Relaxed structures: Ti2CoNiSi8

One point defect at a time was put into Ti2CoNiSi8: Ni-on-Si antisite (next to 2 Co, 4 Si and 2 Ti); Ti vacancy; Ni interstitial. The perfect cell has 24 atoms. Its lattice was held, and the atoms relaxed.

A neutral Ni-on-Si antisite (next to 2 Co, 4 Si and 2 Ti) in Ti2CoNiSi8 (Cmmm), 24-atom cell, relaxed in PBE:
24
Lattice="7.1322 0 0 0 0 7.1417 3.5661 -6.9617 0" pbc="T T T"
Si 3.566 -5.438 0
Ni 7.132 -5.262 0
Ti 1.819 -3.495 0
Ti 5.313 -3.495 0
Si 7.132 -1.586 0
Si 3.566 -1.499 0
Si 5.395 -5.437 1.749
Si 8.869 -5.437 1.749
Si 1.804 -1.534 1.779
Si 5.328 -1.534 1.779
Co 3.566 -0.017 1.789
Ni 7.132 -0.012 1.782
Si 7.132 -5.481 3.571
Si 3.566 -5.413 3.571
Ti 1.791 -3.481 3.571
Ti 5.341 -3.481 3.571
Si 7.132 -1.552 3.571
Si 3.566 -1.488 3.571
Si 5.395 -5.437 5.393
Si 8.869 -5.437 5.393
Si 1.804 -1.534 5.362
Si 5.328 -1.534 5.362
Co 3.566 -0.017 5.353
Ni 7.132 -0.012 5.36

A neutral Ni-on-Si antisite (next to 2 Co, 4 Si and 2 Ti) in Ti2CoNiSi8 (Cmmm), 24-atom cell, relaxed in r2SCAN:
24
Lattice="7.1082 0 0 0 0 7.1392 3.5541 -6.8761 0" pbc="T T T"
Si 3.554 -5.388 0
Ni 7.108 -5.232 0
Ti 1.801 -3.456 0
Ti 5.308 -3.456 0
Si 3.554 -1.471 0
Si 7.108 -1.545 0
Si 5.371 -5.384 1.752
Si 8.846 -5.384 1.752
Si 1.798 -1.499 1.778
Si 5.311 -1.499 1.778
Co 3.554 -0.013 1.787
Ni 7.108 -0.012 1.782
Si 3.554 -5.367 3.57
Si 7.108 -5.431 3.57
Ti 1.786 -3.438 3.57
Ti 5.323 -3.438 3.57
Si 7.108 -1.512 3.57
Si 3.554 -1.447 3.57
Si 5.371 -5.384 5.388
Si 8.846 -5.384 5.388
Si 1.798 -1.499 5.361
Si 5.311 -1.499 5.361
Co 3.554 -0.013 5.353
Ni 7.108 -0.012 5.358

A neutral Ti vacancy in Ti2CoNiSi8 (Cmmm), 24-atom cell, relaxed in PBE:
{"group": "P2/m", "cell": {"a": 7.132, "b": 7.142, "c": 7.822, "beta": 117.12}, "sites": [["Co", "2j", 0.5, 0.2488, 0], ["Ni", "2i", 0, 0.2472, 0], ["Si", "2m", 0.1259, 0, 0.2349], ["Si", "2m", 0.389, 0, 0.7796], ["Si", "2n", 0.1107, 0.5, 0.2209], ["Si", "2n", 0.3918, 0.5, 0.7844], ["Si", "4o", 0.1419, 0.2499, 0.7804], ["Si", "4o", 0.3647, 0.2478, 0.2233], ["Ti", "1c", 0, 0, 0.5], ["Ti", "1f", 0, 0.5, 0.5], ["Ti", "1h", 0.5, 0.5, 0.5]]}

A neutral Ti vacancy in Ti2CoNiSi8 (Cmmm), 24-atom cell, relaxed in r2SCAN:
{"group": "P2/m", "cell": {"a": 7.108, "b": 7.139, "c": 7.74, "beta": 117.33}, "sites": [["Co", "2j", 0.5, 0.2481, 0], ["Ni", "2i", 0, 0.2473, 0], ["Si", "2m", 0.1227, 0, 0.2302], ["Si", "2m", 0.3898, 0, 0.7824], ["Si", "2n", 0.1088, 0.5, 0.2176], ["Si", "2n", 0.3934, 0.5, 0.7879], ["Si", "4o", 0.1431, 0.2504, 0.7826], ["Si", "4o", 0.3632, 0.2485, 0.2206], ["Ti", "1c", 0, 0, 0.5], ["Ti", "1f", 0, 0.5, 0.5], ["Ti", "1h", 0.5, 0.5, 0.5]]}

A neutral Ni interstitial in Ti2CoNiSi8 (Cmmm), 24-atom cell, relaxed in PBE:
{"group": "Amm2", "cell": {"a": 7.142, "b": 13.923, "c": 7.132}, "sites": [["Co", "4c", 0.2529, 0, 0.4932], ["Ni", "2b", 0.5, 0, 0.7463], ["Ni", "4c", 0.2477, 0, 0.9887], ["Si", "4d", 0, 0.1063, 0.4904], ["Si", "4d", 0, 0.111, 0.9879], ["Si", "4e", 0.5, 0.1124, 0.483], ["Si", "4e", 0.5, 0.1146, 0.9965], ["Si", "8f", 0.2426, 0.1149, 0.7361], ["Si", "8f", 0.2501, 0.1076, 0.2426], ["Ti", "4d", 0, 0.2473, 0.2403], ["Ti", "4e", 0.5, 0.2495, 0.2394]]}

A neutral Ni interstitial in Ti2CoNiSi8 (Cmmm), 24-atom cell, relaxed in r2SCAN:
{"group": "Amm2", "cell": {"a": 7.139, "b": 13.752, "c": 7.108}, "sites": [["Co", "4c", 0.253, 0, 0.4937], ["Ni", "2b", 0.5, 0, 0.7458], ["Ni", "4c", 0.2487, 0, 0.9877], ["Si", "4d", 0, 0.1051, 0.4911], ["Si", "4d", 0, 0.1094, 0.9874], ["Si", "4e", 0.5, 0.1115, 0.4835], ["Si", "4e", 0.5, 0.1137, 0.9961], ["Si", "8f", 0.2431, 0.1143, 0.7362], ["Si", "8f", 0.2505, 0.1062, 0.2427], ["Ti", "4d", 0, 0.2469, 0.2403], ["Ti", "4e", 0.5, 0.2493, 0.2395]]}
